Computed properties of Ru9Hg3B2C (P-3m1)

This crystal was derived from Fe3HgC (Pm-3m; itself made from Mn3ZnC by substitution) by replacing Fe by Ru, then replacing 66.7% of the C by B in an ordered pattern.

We optimised the atoms and lattice with plane-wave PBE in VASP, keeping the symmetry. We then ran MS2 (VASP) on the result. For comparison we relaxed it with the machine-learned potential SevenNet-0.

Computing times, on virtual CPUs of a shared server
Method | k-points | One run
PBE (VASP) | 6×6×4 | 2.6 min on 16 CPUs
MS2 (VASP) | 6×6×4 | 7.4 min on 12 CPUs
SevenNet-0 | n/a | under 1 s on 1 CPU
One run is the wall time to compute the 15-atom cell from scratch, at fixed geometry with those k-points, plus any analysis of its bands, orbitals and charges, which differs between methods.

The density of states is a broadened average over interpolated bands, and can be 20% or more from the value at the Fermi level itself. The formation energy's elemental references include diamond-cubic C. The spins were started parallel, and another order may lie lower.

The crystal is trigonal, P-3m1 (No. 164), with a = 5.845 Å, c = 7.163 Å. Its sites are C 1b (0, 0, 1/2); B 2d (1/3, 2/3, 0.169); Ru 6i (0.1645, 0.3291, 0.336), 3e (0, 1/2, 0); Hg 2d (2/3, 1/3, 0.332), 1a (0, 0, 0).

Method | Formation energy (eV/atom) | Spin moment per atom (μB) | Volume per atom (Å³) | Density of states within 0.4 eV of E_F (states/eV per atom)
PBE | 0.351 | 0.32 | 14.13 | 1.09
SevenNet-0 | 0.366 | n/a | 14.20 | n/a
MS2 | n/a | 0.37 | n/a | 0.71

It has no band gap in PBE, and the states at the Fermi level are mainly Ru d. Local-orbital AM05 in the program SIESTA disagrees on the spin moment per atom, giving 0.05 μB.

At 0 K, SevenNet-0 finds it unstable, with imaginary vibration at the zone centre (down to 89i cm⁻¹). In PBE it is unstable against its elements.